Orthorhombic Re2Se3Te from first principles

This crystal was modelled from Mo2Se3Te (Pmn21; itself made from MoSe2 by substitution) by replacing Mo by Re.

How was it computed?
We optimised the atoms and lattice with plane-wave PBE+D3(BJ) in VASP, keeping the symmetry.

Computing times, on virtual CPUs of a shared server
Method | k-points | One run
PBE+D3(BJ) (VASP) | 9×2×5 | 3.7 min on 2 CPUs
TPSS (VASP) | 9×2×5 | 5.3 min on 4 CPUs
One run is the wall time to compute the 12-atom cell from scratch, at fixed geometry with those k-points, plus any analysis of its bands, orbitals and charges, which differs between methods.

A machine-learned potential finds that this structure, once disturbed, distorts and gains at least 75 meV per atom. The density of states is a broadened average over interpolated bands, and can be 20% or more from the value at the Fermi level itself.

Where are the atoms?
The crystal is orthorhombic (Pmn21). Its primitive cell in fractional coordinates:
a, b, c = 3.257, 13.126, 5.633 Å; α, β, γ = 90°, 90°, 90°
Se 0.5 0.8723 0.6664
Se 0 0.3712 0.8351
Se 0 0.6296 0.8312
Se 0.5 0.3704 0.3312
Se 0 0.1277 0.1664
Se 0.5 0.6288 0.3351
Re 0 0.9987 0.8342
Re 0.5 0.4993 0.6664
Re 0.5 0.0013 0.3342
Re 0 0.5007 0.1664
Te 0.5 0.1513 0.6667
Te 0 0.8487 0.1667

What does the calculation predict?
Property | PBE+D3(BJ)
Formation energy (eV/atom) | −0.011
Volume per atom (Å³) | 20.07
Density of states within 0.4 eV of E_F (states/eV per atom) | 0.75

It has no band gap in PBE+D3(BJ), and the states at the Fermi level are mainly Re d.